Monoclinic MgHgCl2Br2 from first principles

MgHgCl2Br2 was derived from MgCdCl2Br2 (Cm; itself made from CdCl2 by substitution) by replacing Cd by Hg.

We optimised the atoms and lattice with plane-wave PBE+D3(BJ) in VASP, keeping the symmetry. We then ran the hybrid HSE06@PBE (GPAW) on the result. For comparison we relaxed it with the machine-learned potential PET-OMat-S+D3(BJ).

Computing times, on virtual CPUs of a shared server
Method | k-points | One run
PBE+D3(BJ) (VASP) | 7×7×4 | not given
HSE06@PBE (GPAW) | 4×4×2 | 3.5 min on 2 CPUs
PET-OMat-S+D3(BJ) | n/a | under 1 s on 1 CPU
One run is the wall time to compute the 6-atom cell from scratch, at fixed geometry with those k-points, plus any analysis of its bands, orbitals and charges, which differs between methods.

Spin-orbit coupling is left out of the properties listed below, though the crystal holds Hg. The formation energy's elemental references include the Br2 molecule.

The crystal is monoclinic (Cm). Its primitive cell in POSCAR format:
MgHgCl2Br2
1.0
6.2395 -1.9219 -0.075
6.2395 1.9219 -0.075
-1.2831 0 6.6015
Mg Cl Br Hg
1 2 2 1
Direct
0.0031 0.0031 0.9915
0.8829 0.8829 0.6466
0.6125 0.6125 0.8956
0.3724 0.3724 0.1028
0.1321 0.1321 0.3694
0.4971 0.4971 0.494

At 0 K, PET-OMat-S+D3(BJ) finds no imaginary vibration in a supercell of 48 atoms.

Property | Method and value
Band gap (eV) | PBE+D3(BJ) gives 2.08, HSE06@PBE gives 3.23
Formation energy (eV/atom) | PBE+D3(BJ) gives −1.240, PET-OMat-S+D3(BJ) gives −1.346
Volume per atom (Å³) | PBE+D3(BJ) gives 26.33, PET-OMat-S+D3(BJ) gives 26.35
Bulk modulus (GPa) | PET-OMat-S+D3(BJ) gives 20
Harmonic-mean electron mass (m_e) | PBE+D3(BJ) gives 0.417

In PBE+D3(BJ) the gap is indirect; the valence edge is mainly Br p; the conduction edge is mainly Hg s and Br p. Local-orbital LDA in the program SIESTA disagrees on the volume per atom, giving 24.36 Å³.